Relaxed structures: Se

In pure Se, one Se atom in 27 was replaced by Br, Sb or I. All runs used one cell of 27 atoms, in which the atoms and the lattice relaxed.

Br substituting for Se in Se (P3121), 1 in 27, spin-polarized, relaxed in PBEsol (VASP):
27
Lattice="0 6.9391 4.9893 -6.1963 3.5797 -5.1525 -6.1963 -3.5797 5.1525" pbc="T T T"
Br -5.454 3.555 -3.453
Se -7.085 4.627 -1.402
Se -10.802 2.521 -0.057
Se -4.596 6.19 -0.085
Se -6.761 2.64 0.029
Se -2.488 2.69 -0.023
Se -8.665 5.89 0.017
Se -7.129 6.966 1.578
Se -3.072 7.148 1.559
Se -7.141 -0.024 1.699
Se -3.052 -0.024 1.699
Se -9.268 3.322 1.676
Se -5.224 3.481 1.686
Se -0.932 3.504 1.658
Se -2.468 4.58 3.219
Se -10.792 4.28 3.321
Se -8.684 7.779 3.258
Se -4.605 7.949 3.292
Se -4.574 0.737 3.441
Se -8.688 0.82 3.386
Se -6.744 4.339 3.367
Se -0.889 5.842 4.638
Se -4.574 6.153 4.947
Se -6.744 2.551 5.022
Se -8.688 6.07 5.002
Se -5.224 3.409 6.702
Se -6.761 4.25 8.359

Sb substituting for Se in Se (P3121), 1 in 27, relaxed in PBEsol (VASP):
27
Lattice="0 7.0175 5.1855 -6.051 3.4548 -5.1037 -6.051 -3.4548 5.1037" pbc="T T T"
Sb -4.832 3.467 -3.393
Se -6.581 4.421 -1.635
Se -6.524 2.628 0.03
Se -2.515 2.591 0.03
Se -4.558 6.102 0.053
Se -10.598 2.427 0.163
Se -6.903 0.012 1.71
Se -3.099 0.012 1.71
Se -5.038 3.507 1.74
Se -7.133 7.003 1.72
Se -3.042 7.034 1.732
Se -9.093 3.462 1.771
Se -1.082 3.494 1.783
Se -4.547 8.069 3.34
Se -8.458 0.911 3.432
Se -4.577 0.887 3.382
Se -10.609 4.394 3.45
Se -6.548 4.399 3.441
Se -2.649 4.382 3.447
Se -8.566 7.905 3.472
Se -0.53 6.075 5.137
Se -6.548 2.642 5.165
Se -2.649 2.659 5.159
Se -8.458 6.13 5.175
Se -4.577 6.154 5.224
Se -5.038 3.534 6.866
Se -6.524 4.414 8.576

I substituting for Se in Se (P3121), 1 in 27, relaxed in PBEsol (VASP):
27
Lattice="0 6.9899 5.2432 -6.0583 3.4764 -5.2176 -6.0583 -3.4764 5.2176" pbc="T T T"
I -5.126 3.481 -3.476
Se -6.769 4.512 -1.426
Se -2.484 2.63 -0.011
Se -4.56 6.118 0.021
Se -6.599 2.702 0.088
Se -8.612 6.108 0.066
Se -6.985 0.004 1.742
Se -2.99 0.004 1.742
Se -9.095 3.511 1.758
Se -5.028 3.529 1.8
Se -1.017 3.468 1.756
Se -7.076 7.007 1.754
Se -3.036 6.963 1.752
Se -2.553 4.367 3.444
Se -8.469 0.879 3.492
Se -4.493 0.91 3.461
Se -10.618 4.357 3.488
Se -6.538 4.381 3.52
Se -8.542 7.844 3.521
Se -4.515 7.794 3.539
Se -0.711 5.963 4.936
Se -4.515 -0.796 5.189
Se -6.538 2.617 5.208
Se -8.469 6.119 5.236
Se -4.493 6.088 5.267
Se -5.028 3.469 6.927
Se -6.599 4.296 8.639
